Crystal record: Ba2SrV6O18 (C222)

The starting structure is that of BaV2O6 (C222), with the Ba on one of its sites replaced by Sr.

Method
VASP relaxed the atoms and the lattice in PBE+U, with PBE PAW potentials (O, V_pv, Sr_sv, Ba_sv_GW), a 520 eV cutoff, Gaussian smearing of 0.05 eV, U = 3.25 eV on V d and 3×3×3 k-points along the computed cell's own vectors. r2SCAN was run once at that geometry, with no U, from the same starting spins. The spins are collinear and spin–orbit coupling is left out, so no moment has an orbital part. An atom's moment is the part within a sphere round it, so the atoms' moments needn't add up to the cell's.

Computing times, on virtual CPUs of a shared server
Method | k-points | Work | Runs | Total CPU time
PBE+U (VASP) | 3×3×3 | 1 cell of 27 atoms, relaxed | 4 | 3.2 h
r2SCAN (VASP) | 3×3×3 | 1 cell of 27 atoms, fixed geometry | 1 | 95 min
A total includes any relaxation, mostly from another method's geometry, and further runs for band edges, spin states, other properties or references, whose cells and meshes can differ.

The PBE+U formation energy is against the pure elements, each relaxed by the same method but with no U on V. It includes the fitted corrections of Wang et al. (2021) that the Materials Project uses: −0.687 eV for each O and −1.700 eV for each V. In a test on known compounds, such values lay typically 0.05 eV per atom from measured enthalpies, and over 0.18 in one case of ten. It doesn't show whether the crystal is stable against other compounds.

Structure
The crystal is orthorhombic (C222). Its 27-atom cell in extended XYZ format, in Å:
27
Lattice="4.2449 -6.4216 0 4.2449 6.4216 0 0 0 8.0099" pbc="T T T"
O 6.335 -1.671 4.443
O 2.155 1.671 4.443
O 6.335 1.671 3.567
O 2.155 -1.671 3.567
O 5.755 -1.984 7.263
O 2.734 1.984 7.263
O 5.755 1.984 0.747
O 2.734 -1.984 0.747
O 3.491 3.346 2.482
O 4.245 0 2.173
O 4.245 0 5.837
O 1.379 0.137 1.702
O 7.111 -0.137 1.702
O 4.999 -3.346 2.482
O 7.111 0.137 6.308
O 4.999 3.346 5.528
O 3.491 -3.346 5.528
O 1.379 -0.137 6.308
V 2.122 3.211 3.435
V 2.122 -3.211 4.575
V 2.692 0.885 6.004
V 5.798 -0.885 6.004
V 5.798 0.885 2.006
V 2.692 -0.885 2.006
Sr 0 0 4.005
Ba 4.245 -4.211 0
Ba 4.245 4.211 0

Spin moments in μB, in the same order of atoms:
PBE+U: 0.00 0.00 0.00 0.00 0.00 0.00 0.00 0.00 0.00 0.00 0.00 0.00 0.00 0.00 0.00 0.00 0.00 0.00 0.00 0.00 0.00 0.00 0.00 0.00 0.00 0.00 0.00
r2SCAN: 0.00 0.00 0.00 0.00 0.00 0.00 0.00 0.00 0.00 0.00 0.00 0.00 0.00 0.00 0.00 0.00 0.00 0.00 0.00 0.00 0.00 0.00 0.00 0.00 0.00 0.00 0.00

Results
Property | Method and value
Net spin moment of the 27-atom cell | PBE+U gives 0.00 μB, r2SCAN gives 0.00 μB
Formation energy | PBE+U gives −2.694 eV/atom
Volume | PBE+U gives 16.17 Å³ per atom

In PBE+U the state given has no atom with a moment of 0.1 μB or more, and a gap at the computed k-points. Its spins started with sizes of 3 μB on V. The crystal was first relaxed from a start with parallel spins, and two other patterns of signs were then tried at that geometry. Both ended with much the same moments as the first. An order that wasn't tried may lie lower. The relaxation kept the symmetry of the atoms and their starting spins. Any distortions of under 0.02 Å were then averaged out.